Relaxed structures: Ti3Cu2

Films of Ti3Cu2 with (110) faces were cut to different thicknesses. Each has the bulk's composition, and bare surfaces. The in-plane lattice was held at the bulk's, and all atoms relaxed.

Ti3Cu2 (I4/mmm), relaxed in PBEsol:
{"group": "I4/mmm", "cell": {"a": 3.06, "c": 15.348}, "sites": [["Cu", "4e", 0, 0, 0.2082], ["Ti", "2a", 0, 0, 0], ["Ti", "4e", 0, 0, 0.3861]]}

The (110) surface of Ti3Cu2 (I4/mmm), 4.3 Å film, relaxed in r2SCAN:
10
Lattice="4.3535 0 0 -2.1768 7.7757 0 0 0 15.1636" pbc="T T F"
Cu 2.177 3.211 6.545
Cu 0 4.565 6.545
Ti 0 1.833 6.55
Ti 2.177 5.942 6.55
Ti 2.177 0 6.736
Ti 0 0 8.428
Ti 2.177 1.833 8.613
Cu 0 3.211 8.619
Cu 2.177 4.565 8.619
Ti 0 5.942 8.613

The (110) surface of Ti3Cu2 (I4/mmm), 4.3 Å film, relaxed in PBEsol:
10
Lattice="4.3271 0 0 -2.1635 7.6742 0 0 0 15.1636" pbc="T T F"
Ti 0 1.796 6.54
Ti 2.164 5.879 6.54
Cu 2.164 3.16 6.551
Cu 0 4.515 6.551
Ti 2.164 0 6.746
Ti 0 0 8.417
Ti 2.164 1.796 8.623
Cu 0 3.16 8.613
Cu 2.164 4.515 8.613
Ti 0 5.879 8.623

The (110) surface of Ti3Cu2 (I4/mmm), 6.5 Å film, relaxed in r2SCAN:
15
Lattice="4.3535 0 0 -2.1768 7.7757 0 0 0 17.3271" pbc="T T F"
Cu 2.177 3.228 6.514
Cu 0 4.547 6.514
Ti 0 1.857 6.556
Ti 2.177 5.918 6.556
Ti 2.177 0 6.743
Ti 0 0 8.664
Ti 2.177 1.841 8.664
Cu 0 3.25 8.664
Cu 2.177 4.525 8.664
Ti 0 5.935 8.664
Ti 2.177 0 10.584
Ti 0 1.857 10.771
Cu 2.177 3.228 10.814
Cu 0 4.547 10.814
Ti 2.177 5.918 10.771

The (110) surface of Ti3Cu2 (I4/mmm), 6.5 Å film, relaxed in PBEsol:
15
Lattice="4.3271 0 0 -2.1635 7.6742 0 0 0 17.3271" pbc="T T F"
Cu 2.164 3.184 6.522
Cu 0 4.491 6.522
Ti 0 1.812 6.555
Ti 2.164 5.862 6.555
Ti 2.164 0 6.761
Ti 0 0 8.664
Ti 2.164 1.814 8.664
Cu 0 3.197 8.664
Cu 2.164 4.477 8.664
Ti 0 5.86 8.664
Ti 2.164 0 10.566
Ti 0 1.812 10.772
Cu 2.164 3.184 10.805
Cu 0 4.491 10.805
Ti 2.164 5.862 10.772

The (110) surface of Ti3Cu2 (I4/mmm), 8.7 Å film, relaxed in r2SCAN:
20
Lattice="4.3535 0 0 -2.1768 7.7757 0 0 0 19.4907" pbc="T T F"
Ti 0 1.92 6.501
Ti 2.177 5.856 6.501
Ti 2.177 0 6.636
Cu 2.177 3.214 6.574
Cu 0 4.562 6.574
Ti 0 0 8.453
Ti 2.177 1.705 8.643
Ti 0 6.07 8.643
Cu 0 3.21 8.681
Cu 2.177 4.566 8.681
Ti 0 1.705 10.847
Cu 2.177 3.21 10.81
Cu 0 4.566 10.81
Ti 2.177 6.07 10.847
Ti 2.177 0 11.038
Ti 0 0 12.854
Cu 0 3.214 12.917
Cu 2.177 4.562 12.917
Ti 2.177 1.92 12.989
Ti 0 5.856 12.989

The (110) surface of Ti3Cu2 (I4/mmm), 8.7 Å film, relaxed in PBEsol:
20
Lattice="4.3271 0 0 -2.1635 7.6742 0 0 0 19.4907" pbc="T T F"
Ti 0 1.859 6.516
Ti 2.164 5.815 6.516
Cu 2.164 3.168 6.58
Cu 0 4.507 6.58
Ti 2.164 0 6.678
Ti 0 0 8.493
Ti 2.164 1.69 8.657
Cu 0 3.167 8.681
Cu 2.164 4.507 8.681
Ti 0 5.984 8.657
Ti 0 1.69 10.834
Cu 2.164 3.167 10.81
Cu 0 4.507 10.81
Ti 2.164 5.984 10.834
Ti 2.164 0 10.997
Ti 0 0 12.813
Cu 0 3.168 12.911
Cu 2.164 4.507 12.911
Ti 2.164 1.859 12.974
Ti 0 5.815 12.974
